Relaxed structures: Al3BN4

In Al3BN4, every N atom was replaced by P, As or Sb. Each began in the structure of Al3BN4, and the atoms and the lattice relaxed within its symmetry.

Al3BN4 (Cm), unstable to distortion according to a learned potential, relaxed in PBE (VASP):
{"group": "Cm", "cell": {"a": 10.909, "b": 3.01, "c": 5.203, "beta": 117.61}, "sites": [["Al", "2a", 0.0064, 0.5, 0.1761], ["Al", "2a", 0.2508, 0.5, 0.0751], ["Al", "2a", 0.49, 0.5, 0.6544], ["B", "2a", 0.2565, 0, 0.6045], ["N", "2a", 0.1901, 0, 0.8251], ["N", "2a", 0.2035, 0.5, 0.3932], ["N", "2a", 0.4223, 0, 0.7631], ["N", "2a", 0.4404, 0.5, 0.2685]]}

Al3BP4 (Cm), relaxed in PBE (VASP):
{"group": "Cm", "cell": {"a": 13.845, "b": 3.699, "c": 6.481, "beta": 117.28}, "sites": [["Al", "2a", 0.0081, 0.5, 0.1706], ["Al", "2a", 0.2511, 0.5, 0.082], ["Al", "2a", 0.4959, 0.5, 0.6619], ["B", "2a", 0.2531, 0, 0.5952], ["P", "2a", 0.1901, 0, 0.826], ["P", "2a", 0.2021, 0.5, 0.3973], ["P", "2a", 0.42, 0, 0.7583], ["P", "2a", 0.4397, 0.5, 0.2686]]}

Al3BAs4 (Cm), relaxed in PBE (VASP):
{"group": "Cm", "cell": {"a": 14.462, "b": 3.872, "c": 6.765, "beta": 117.28}, "sites": [["Al", "2a", 0.0076, 0.5, 0.1708], ["Al", "2a", 0.2513, 0.5, 0.082], ["Al", "2a", 0.4958, 0.5, 0.6613], ["As", "2a", 0.1897, 0, 0.8284], ["As", "2a", 0.2013, 0.5, 0.3949], ["As", "2a", 0.4215, 0, 0.7594], ["As", "2a", 0.4396, 0.5, 0.2683], ["B", "2a", 0.2531, 0, 0.5949]]}

Al3BSb4 (Cm), relaxed in PBE (VASP):
{"group": "Cm", "cell": {"a": 15.751, "b": 4.211, "c": 7.36, "beta": 117.33}, "sites": [["Al", "2a", 0.0084, 0.5, 0.1702], ["Al", "2a", 0.2509, 0.5, 0.0828], ["Al", "2a", 0.4962, 0.5, 0.6616], ["B", "2a", 0.2524, 0, 0.5936], ["Sb", "2a", 0.1894, 0, 0.83], ["Sb", "2a", 0.2014, 0.5, 0.3949], ["Sb", "2a", 0.422, 0, 0.7594], ["Sb", "2a", 0.4394, 0.5, 0.2674]]}
